Relaxed structures: Ti4Nb3Al9

Biaxial strain was applied to Ti4Nb3Al9 in the (001) plane. Positive strain is tensile. The atoms and the rest of the lattice relaxed, so that the only stress is the imposed one.

Ti4Nb3Al9 (P4/mmm), relaxed in revTPSS (VASP):
{"group": "P4/mmm", "cell": {"a": 5.615, "c": 8.142}, "sites": [["Al", "1d", 0.5, 0.5, 0.5], ["Al", "8r", 0.2496, 0.2496, 0.2501], ["Nb", "1b", 0, 0, 0.5], ["Nb", "2f", 0, 0.5, 0], ["Ti", "1a", 0, 0, 0], ["Ti", "1c", 0.5, 0.5, 0], ["Ti", "2e", 0, 0.5, 0.5]]}

Ti4Nb3Al9 (P4/mmm), -1% biaxial strain in the (001) plane, relaxed in PBEsol (VASP):
{"group": "P4/mmm", "cell": {"a": 5.543, "c": 8.21}, "sites": [["Al", "1d", 0.5, 0.5, 0.5], ["Al", "8r", 0.2495, 0.2495, 0.2498], ["Nb", "1b", 0, 0, 0.5], ["Nb", "2f", 0, 0.5, 0], ["Ti", "1a", 0, 0, 0], ["Ti", "1c", 0.5, 0.5, 0], ["Ti", "2e", 0, 0.5, 0.5]]}

Ti4Nb3Al9 (P4/mmm), -1% biaxial strain in the (001) plane, relaxed in revTPSS (VASP):
{"group": "P4/mmm", "cell": {"a": 5.559, "c": 8.213}, "sites": [["Al", "1d", 0.5, 0.5, 0.5], ["Al", "8r", 0.2496, 0.2496, 0.25], ["Nb", "1b", 0, 0, 0.5], ["Nb", "2f", 0, 0.5, 0], ["Ti", "1a", 0, 0, 0], ["Ti", "1c", 0.5, 0.5, 0], ["Ti", "2e", 0, 0.5, 0.5]]}

Ti4Nb3Al9 (P4/mmm), -2% biaxial strain in the (001) plane, relaxed in PBEsol (VASP):
{"group": "P4/mmm", "cell": {"a": 5.487, "c": 8.284}, "sites": [["Al", "1d", 0.5, 0.5, 0.5], ["Al", "8r", 0.2495, 0.2495, 0.2497], ["Nb", "1b", 0, 0, 0.5], ["Nb", "2f", 0, 0.5, 0], ["Ti", "1a", 0, 0, 0], ["Ti", "1c", 0.5, 0.5, 0], ["Ti", "2e", 0, 0.5, 0.5]]}

Ti4Nb3Al9 (P4/mmm), -2% biaxial strain in the (001) plane, relaxed in revTPSS (VASP):
{"group": "P4/mmm", "cell": {"a": 5.503, "c": 8.285}, "sites": [["Al", "1d", 0.5, 0.5, 0.5], ["Al", "8r", 0.2496, 0.2496, 0.2499], ["Nb", "1b", 0, 0, 0.5], ["Nb", "2f", 0, 0.5, 0], ["Ti", "1a", 0, 0, 0], ["Ti", "1c", 0.5, 0.5, 0], ["Ti", "2e", 0, 0.5, 0.5]]}

Ti4Nb3Al9 (P4/mmm), -3% biaxial strain in the (001) plane, relaxed in PBEsol (VASP):
{"group": "P4/mmm", "cell": {"a": 5.431, "c": 8.376}, "sites": [["Al", "1d", 0.5, 0.5, 0.5], ["Al", "8r", 0.2493, 0.2493, 0.2494], ["Nb", "1b", 0, 0, 0.5], ["Nb", "2f", 0, 0.5, 0], ["Ti", "1a", 0, 0, 0], ["Ti", "1c", 0.5, 0.5, 0], ["Ti", "2e", 0, 0.5, 0.5]]}

Ti4Nb3Al9 (P4/mmm), -3% biaxial strain in the (001) plane, relaxed in revTPSS (VASP):
{"group": "P4/mmm", "cell": {"a": 5.446, "c": 8.369}, "sites": [["Al", "1d", 0.5, 0.5, 0.5], ["Al", "8r", 0.2494, 0.2494, 0.2497], ["Nb", "1b", 0, 0, 0.5], ["Nb", "2f", 0, 0.5, 0], ["Ti", "1a", 0, 0, 0], ["Ti", "1c", 0.5, 0.5, 0], ["Ti", "2e", 0, 0.5, 0.5]]}

Ti4Nb3Al9 (P4/mmm), -3% biaxial strain in the (001) plane, other dimensions held, relaxed in PBEsol (VASP):
{"group": "P4/mmm", "cell": {"a": 5.431, "c": 8.138}, "sites": [["Al", "1d", 0.5, 0.5, 0.5], ["Al", "8r", 0.25, 0.25, 0.2502], ["Nb", "1b", 0, 0, 0.5], ["Nb", "2f", 0, 0.5, 0], ["Ti", "1a", 0, 0, 0], ["Ti", "1c", 0.5, 0.5, 0], ["Ti", "2e", 0, 0.5, 0.5]]}

Ti4Nb3Al9 (P4/mmm), -3% biaxial strain in the (001) plane, other dimensions held, relaxed in revTPSS (VASP):
{"group": "P4/mmm", "cell": {"a": 5.446, "c": 8.142}, "sites": [["Al", "1d", 0.5, 0.5, 0.5], ["Al", "8r", 0.2501, 0.2501, 0.2504], ["Nb", "1b", 0, 0, 0.5], ["Nb", "2f", 0, 0.5, 0], ["Ti", "1a", 0, 0, 0], ["Ti", "1c", 0.5, 0.5, 0], ["Ti", "2e", 0, 0.5, 0.5]]}
